Relaxed structures: ScZrPtPd

The outermost plane of Pd on both faces of a (110) film of ScZrPtPd was replaced by Ni, Cu or Ag. The film has 16 atoms in its cell. They relaxed, at the in-plane lattice that an earlier step gave it.

A (110) film of ScZrPtPd, about 9 Å thick, relaxed in PBEsol:
16
Lattice="6.5741 0 0 0 4.6486 0 0 0 19.9748" pbc="T T F"
Sc 3.26 2.324 6.343
Zr 0.014 2.324 6.494
Pd 4.95 0 6.715
Pt 1.602 0 6.755
Pd 1.77 2.324 8.633
Pt 4.838 2.324 8.603
Zr 3.293 0 8.873
Sc 6.568 0 8.857
Zr 0.006 2.324 11.102
Sc 3.281 2.324 11.117
Pd 5.057 0 11.342
Pt 1.551 0 11.371
Pt 4.889 2.324 13.22
Pd 1.663 2.324 13.26
Zr 3.301 0 13.48
Sc 6.547 0 13.632

A (110) film of ScZrPtPd, about 9 Å thick, relaxed in r2SCAN:
16
Lattice="6.5741 0 0 0 4.6486 0 0 0 19.9748" pbc="T T F"
Sc 3.263 2.324 6.279
Zr 0.013 2.324 6.41
Pt 1.606 0 6.701
Pd 4.946 0 6.651
Pd 1.752 2.324 8.584
Pt 4.857 2.324 8.565
Zr 3.295 0 8.843
Sc 6.565 0 8.835
Zr 0.007 2.324 11.132
Sc 3.278 2.324 11.14
Pt 1.57 0 11.41
Pd 5.039 0 11.39
Pd 1.659 2.324 13.324
Pt 4.893 2.324 13.274
Zr 3.3 0 13.565
Sc 6.55 0 13.696

A (110) film of ScZrPtPd, about 9 Å thick, with Ni for the outermost Pd, relaxed in PBEsol:
16
Lattice="6.5741 0 0 0 4.6486 0 0 0 20.2891" pbc="T T F"
Sc 3.262 2.324 6.541
Zr 6.539 2.324 6.68
Pt 1.557 0 6.916
Ni 5.039 0 7.05
Pt 4.833 2.324 8.75
Pd 1.749 2.324 8.826
Zr 3.324 0 8.955
Sc 6.568 0 9.038
Zr 0.037 2.324 11.334
Sc 3.281 2.324 11.251
Pt 1.546 0 11.539
Pd 5.036 0 11.463
Ni 1.752 2.324 13.239
Pt 4.844 2.324 13.373
Zr 3.252 0 13.609
Sc 6.549 0 13.749

A (110) film of ScZrPtPd, about 9 Å thick, with Ni for the outermost Pd, relaxed in r2SCAN:
16
Lattice="6.5741 0 0 0 4.6486 0 0 0 20.2891" pbc="T T F"
Sc 3.269 2.324 6.484
Zr 6.533 2.324 6.605
Pt 1.567 0 6.866
Ni 5.025 0 6.99
Pt 4.851 2.324 8.714
Pd 1.731 2.324 8.797
Zr 3.328 0 8.932
Sc 6.566 0 9.014
Sc 3.279 2.324 11.275
Zr 0.041 2.324 11.357
Pd 5.018 0 11.492
Pt 1.564 0 11.575
Ni 1.738 2.324 13.299
Pt 4.854 2.324 13.423
Zr 3.246 0 13.684
Sc 6.556 0 13.805

A (110) film of ScZrPtPd, about 9 Å thick, with Cu for the outermost Pd, relaxed in PBEsol:
16
Lattice="6.5741 0 0 0 4.6486 0 0 0 20.2891" pbc="T T F"
Sc 3.217 2.324 6.46
Zr 0.028 2.324 6.616
Pt 1.564 0 6.91
Cu 5.021 0 6.881
Pt 4.808 2.324 8.541
Pd 1.759 2.324 8.804
Sc 0 0 9.049
Zr 3.325 0 8.994
Sc 3.287 2.324 11.24
Zr 0.038 2.324 11.295
Pd 5.046 0 11.485
Pt 1.521 0 11.748
Cu 1.734 2.324 13.408
Pt 4.851 2.324 13.379
Zr 3.315 0 13.673
Sc 6.504 0 13.829

A (110) film of ScZrPtPd, about 9 Å thick, with Cu for the outermost Pd, relaxed in r2SCAN:
16
Lattice="6.5741 0 0 0 4.6486 0 0 0 20.2891" pbc="T T F"
Sc 3.225 2.324 6.402
Zr 0.03 2.324 6.523
Cu 5.009 0 6.808
Pt 1.58 0 6.86
Pt 4.835 2.324 8.477
Pd 1.721 2.324 8.79
Zr 3.331 0 8.972
Sc 6.564 0 9.019
Zr 0.044 2.324 11.317
Sc 3.277 2.324 11.27
Pd 5.008 0 11.5
Pt 1.548 0 11.812
Pt 4.867 2.324 13.429
Cu 1.722 2.324 13.482
Zr 3.317 0 13.766
Sc 6.512 0 13.888

A (110) film of ScZrPtPd, about 9 Å thick, with Ag for the outermost Pd, relaxed in PBEsol:
16
Lattice="6.5741 0 0 0 4.6486 0 0 0 20.2891" pbc="T T F"
Sc 3.199 2.324 6.431
Ag 4.921 0 6.648
Zr 0.072 2.324 6.627
Pt 1.607 0 6.915
Pt 4.809 2.324 8.559
Pd 1.801 2.324 8.809
Sc 6.573 0 9.024
Zr 3.315 0 9.057
Zr 0.028 2.324 11.232
Sc 3.286 2.324 11.265
Pd 5.088 0 11.481
Pt 1.522 0 11.73
Pt 4.894 2.324 13.375
Ag 1.634 2.324 13.641
Zr 3.359 0 13.662
Sc 6.486 0 13.858

A (110) film of ScZrPtPd, about 9 Å thick, with Ag for the outermost Pd, relaxed in r2SCAN:
16
Lattice="6.5741 0 0 0 4.6486 0 0 0 20.2891" pbc="T T F"
Sc 3.204 2.324 6.367
Zr 0.077 2.324 6.516
Ag 4.924 0 6.554
Pt 1.614 0 6.862
Pt 4.841 2.324 8.476
Pd 1.752 2.324 8.79
Zr 3.323 0 9.019
Sc 6.562 0 8.998
Zr 0.036 2.324 11.27
Sc 3.275 2.324 11.291
Pd 5.039 0 11.499
Pt 1.554 0 11.813
Pt 4.901 2.324 13.427
Ag 1.637 2.324 13.735
Zr 3.364 0 13.774
Sc 6.491 0 13.922
